Hexagonal NiCuZn4 from first principles

NiCuZn4 was built from CoCuZn4 (P6/mmm; itself made from Li2Pd by substitution) by replacing Co by Ni.

PBE: plane-wave DFT (VASP), gave the structure
SevenNet-l3i5: machine-learned potential, relaxed for itself

Computing times, on virtual CPUs of a shared server
Method | k-points | One run
PBE (VASP) | 10×10×7 | 3.3 min on 1 CPU
SevenNet-l3i5 | n/a | under 1 s on 1 CPU
One run is the wall time to compute the 6-atom cell from scratch, at fixed geometry with those k-points, plus any analysis of its bands, orbitals and charges, which differs between methods.

A machine-learned potential finds that this structure, once disturbed, distorts and gains at least 58 meV per atom. The density of states is a broadened average over interpolated bands, and can be 20% or more from the value at the Fermi level itself. The properties listed below are for a state with no moment on Ni.

The crystal is hexagonal (P6/mmm). Its primitive cell in extended XYZ format, in Å:
6
Lattice="4.1972 0 0 -2.0986 3.6349 0 0 0 5.242" pbc="T T T"
Ni 0 0 0
Cu 0 0 2.621
Zn 0 2.423 1.283
Zn 2.099 1.212 1.283
Zn 0 2.423 3.959
Zn 2.099 1.212 3.959

Formation energy (eV/atom): PBE gives −0.065, SevenNet-l3i5 gives −0.098
Volume per atom (Å³): PBE gives 13.33, SevenNet-l3i5 gives 13.07
Bulk modulus (GPa): SevenNet-l3i5 gives 104
Density of states at E_F (states/eV per atom): PBE gives 0.29

It has no band gap in PBE.

At 0 K, SevenNet-l3i5 finds it unstable, with imaginary vibration at the zone centre (down to 49i cm⁻¹).